Relaxed structures: HfTi2Si2

Films of HfTi2Si2 with (100) faces were cut to different thicknesses. Each has the bulk's composition, and bare surfaces. Indices refer to the conventional cell of the ordered crystal (P4/mbm). The in-plane lattice was held at the bulk's, and all atoms relaxed.

HfTi2Si2 (P4/mbm), relaxed in r2SCAN+SOC:
{"group": "P4/mbm", "cell": {"a": 6.885, "c": 3.373}, "sites": [["Hf", "2a", 0, 0, 0], ["Si", "4g", 0.1237, 0.3763, 0], ["Ti", "4h", 0.172, 0.672, 0.5]]}

The (100) surface of HfTi2Si2 (P4/mbm), 3.4 Å film, relaxed in r2SCAN:
5
Lattice="6.8874 0 0 0 3.3733 0 0 0 15.3617" pbc="T T F"
Ti 4.646 1.687 6.712
Si 2.684 0 6.751
Hf 0 0 7.681
Si 4.204 0 8.61
Ti 2.242 1.687 8.65

The (100) surface of HfTi2Si2 (P4/mbm), 3.4 Å film, relaxed in PBEsol:
5
Lattice="6.8568 0 0 0 3.3346 0 0 0 15.3617" pbc="T T F"
Si 2.679 0 6.737
Ti 4.652 1.667 6.734
Hf 0 0 7.681
Si 4.178 0 8.625
Ti 2.205 1.667 8.627

The (100) surface of HfTi2Si2 (P4/mbm), 3.4 Å film, relaxed in r2SCAN+SOC:
5
Lattice="6.8843 0 0 0 3.3736 0 0 0 15.3617" pbc="T T F"
Ti 4.643 1.687 6.708
Si 2.681 0 6.754
Hf 0 0 7.681
Si 4.203 0 8.608
Ti 2.241 1.687 8.654

The (100) surface of HfTi2Si2 (P4/mbm), 6.9 Å film, relaxed in r2SCAN:
10
Lattice="6.8874 0 0 0 3.3733 0 0 0 18.79" pbc="T T F"
Ti 4.576 1.687 6.666
Si 2.626 0 6.863
Hf 6.857 0 7.596
Si 4.296 0 8.588
Ti 2.307 1.687 8.916
Ti 5.75 1.687 9.874
Si 0.853 0 10.202
Hf 3.413 0 11.194
Si 6.07 0 11.927
Ti 1.133 1.687 12.124

The (100) surface of HfTi2Si2 (P4/mbm), 6.9 Å film, relaxed in PBEsol:
10
Lattice="6.8568 0 0 0 3.3346 0 0 0 18.79" pbc="T T F"
Ti 4.572 1.667 6.675
Si 2.606 0 6.859
Hf 6.826 0 7.615
Si 4.276 0 8.589
Ti 2.291 1.667 8.915
Ti 5.719 1.667 9.875
Si 0.848 0 10.201
Hf 3.397 0 11.175
Si 6.035 0 11.931
Ti 1.143 1.667 12.115

The (100) surface of HfTi2Si2 (P4/mbm), 6.9 Å film, relaxed in r2SCAN+SOC:
10
Lattice="6.8843 0 0 0 3.3736 0 0 0 18.79" pbc="T T F"
Ti 4.575 1.687 6.667
Si 2.624 0 6.864
Hf 6.854 0 7.597
Si 4.294 0 8.588
Ti 2.305 1.687 8.916
Ti 5.747 1.687 9.874
Si 0.852 0 10.202
Hf 3.412 0 11.193
Si 6.066 0 11.926
Ti 1.133 1.687 12.123

The (100) surface of HfTi2Si2 (P4/mbm), 10.3 Å film, relaxed in r2SCAN:
15
Lattice="6.8874 0 0 0 3.3733 0 0 0 22.2184" pbc="T T F"
Ti 4.614 1.687 6.637
Si 2.664 0 6.841
Hf 6.881 0 7.608
Si 4.324 0 8.554
Ti 2.293 1.687 8.869
Ti 5.726 1.687 9.923
Si 0.854 0 10.24
Hf 3.444 0 11.109
Si 6.034 0 11.978
Ti 1.161 1.687 12.295
Ti 4.594 1.687 13.349
Si 2.564 0 13.664
Hf 0.007 0 14.61
Si 4.223 0 15.377
Ti 2.273 1.687 15.581

The (100) surface of HfTi2Si2 (P4/mbm), 10.3 Å film, relaxed in PBEsol:
15
Lattice="6.8568 0 0 0 3.3346 0 0 0 22.2184" pbc="T T F"
Ti 4.61 1.667 6.653
Si 2.644 0 6.841
Hf 6.851 0 7.632
Si 4.302 0 8.565
Ti 2.278 1.667 8.876
Ti 5.698 1.667 9.927
Si 0.853 0 10.243
Hf 3.428 0 11.109
Si 6.004 0 11.975
Ti 1.159 1.667 12.291
Ti 4.579 1.667 13.342
Si 2.555 0 13.654
Hf 0.006 0 14.586
Si 4.213 0 15.377
Ti 2.247 1.667 15.566

The (100) surface of HfTi2Si2 (P4/mbm), 10.3 Å film, relaxed in r2SCAN+SOC:
15
Lattice="6.8843 0 0 0 3.3736 0 0 0 22.2184" pbc="T T F"
Ti 4.613 1.687 6.639
Si 2.662 0 6.842
Hf 6.878 0 7.611
Si 4.322 0 8.556
Ti 2.292 1.687 8.87
Ti 5.724 1.687 9.924
Si 0.854 0 10.24
Hf 3.442 0 11.109
Si 6.031 0 11.978
Ti 1.16 1.687 12.295
Ti 4.593 1.687 13.348
Si 2.563 0 13.663
Hf 0.006 0 14.608
Si 4.222 0 15.376
Ti 2.271 1.687 15.579
